Relaxed structures: Mo3Se5S

Biaxial strain was applied to a sheet of Mo3Se5S in its plane. Positive strain is tensile. Only the atoms relaxed in the strained cells.

A sheet of Mo3Se5S, -0.75% biaxial strain in its plane, relaxed in PBE (GPAW):
9
Lattice="0 5.6624 0 -4.9038 -2.8312 0 0 0 16.2893" pbc="T T F"
Se -1.635 -0.944 6.446
Se -3.269 1.887 6.487
Se 0 1.887 6.487
Mo -3.25 -0.011 8.164
Mo -0.019 -0.011 8.164
Mo -1.635 2.853 8.164
S -1.635 -0.944 9.683
Se -3.269 1.887 9.852
Se 0 1.887 9.852

A sheet of Mo3Se5S, +0.75% biaxial strain in its plane, relaxed in PBE (GPAW):
9
Lattice="0 5.748 0 -4.9779 -2.874 0 0 0 16.2893" pbc="T T F"
Se -1.659 -0.958 6.46
Se -3.319 1.916 6.506
Se 0 1.916 6.506
Mo -3.296 -0.013 8.164
Mo -0.022 -0.013 8.164
Mo -1.659 2.9 8.164
S -1.659 -0.958 9.669
Se -3.319 1.916 9.834
Se 0 1.916 9.834

A sheet of Mo3Se5S, +1.5% biaxial strain in its plane, relaxed in PBE (GPAW):
9
Lattice="0 5.7907 0 -5.0149 -2.8954 0 0 0 16.2893" pbc="T T F"
Se -1.672 -0.965 6.467
Se -3.343 1.93 6.515
Se 0 1.93 6.515
Mo -3.319 -0.014 8.164
Mo -0.024 -0.014 8.164
Mo -1.672 2.923 8.164
S -1.672 -0.965 9.662
Se -3.343 1.93 9.825
Se 0 1.93 9.825
